Relaxed structures: PtS2O6F2

In PtS2O6F2, every S atom was replaced by Se or Te. Each began in the structure of PtS2O6F2, and the atoms and the lattice relaxed within its symmetry.

PtS2O6F2 (P-3), unstable to distortion according to a learned potential, relaxed in rev-vdW-DF2 (VASP):
{"group": "P-3", "cell": {"a": 5.024, "c": 7.0}, "sites": [["F", "2d", "1/3", "2/3", 0.463], ["O", "6g", 0.0481, 0.3857, 0.1872], ["Pt", "1a", 0, 0, 0], ["S", "2d", "1/3", "2/3", 0.2361]]}

PtS2O6F2 (P-3), unstable to distortion according to a learned potential, relaxed in LDA (SIESTA):
{"group": "P-3", "cell": {"a": 4.864, "c": 6.706}, "sites": [["F", "2d", "1/3", "2/3", 0.4776], ["O", "6g", 0.0319, 0.3806, 0.1885], ["Pt", "1a", 0, 0, 0], ["S", "2d", "1/3", "2/3", 0.2404]]}

PtSe2O6F2 (P-3), unstable to distortion according to a learned potential, relaxed in rev-vdW-DF2 (VASP):
{"group": "P-3", "cell": {"a": 4.974, "c": 7.317}, "sites": [["F", "2d", "1/3", "2/3", 0.5143], ["O", "6g", 0.0111, 0.331, 0.1661], ["Pt", "1a", 0, 0, 0], ["Se", "2d", "1/3", "2/3", 0.2506]]}

PtSe2O6F2 (P-3), unstable to distortion according to a learned potential, relaxed in LDA (SIESTA) (doubtful: it relaxed to a cell whose proportions differ from the given one's by over 8%):
{"group": "P-3", "cell": {"a": 4.688, "c": 7.358}, "sites": [["F", "2d", "1/3", "2/3", 0.5505], ["O", "6g", 0.0192, 0.6756, 0.8439], ["Pt", "1a", 0, 0, 0], ["Se", "2d", "1/3", "2/3", 0.271]]}

PtTe2O6F2 (P-3), unstable to distortion according to a learned potential, relaxed in rev-vdW-DF2 (VASP):
{"group": "P-3", "cell": {"a": 5.662, "c": 5.699}, "sites": [["F", "2d", "1/3", "2/3", 0.4454], ["O", "6g", 0.0319, 0.7055, 0.836], ["Pt", "1a", 0, 0, 0], ["Te", "2d", "1/3", "2/3", 0.1085]]}

PtSe2O6F2 (P-3), held on the lattice of PtS2O6F2, relaxed in r2SCAN+rVV10 (VASP):
{"group": "P-3", "cell": {"a": 4.974, "c": 6.893}, "sites": [["F", "2d", "1/3", "2/3", 0.5241], ["O", "6g", 0.0194, 0.3355, 0.1783], ["Pt", "1a", 0, 0, 0], ["Se", "2d", "1/3", "2/3", 0.2556]]}

PtSe2O6F2 (P-3), held on the lattice of PtS2O6F2, relaxed in rev-vdW-DF2 (VASP):
{"group": "P-3", "cell": {"a": 5.025, "c": 6.996}, "sites": [["F", "2d", "1/3", "2/3", 0.5267], ["O", "6g", 0.0143, 0.331, 0.1714], ["Pt", "1a", 0, 0, 0], ["Se", "2d", "1/3", "2/3", 0.2538]]}
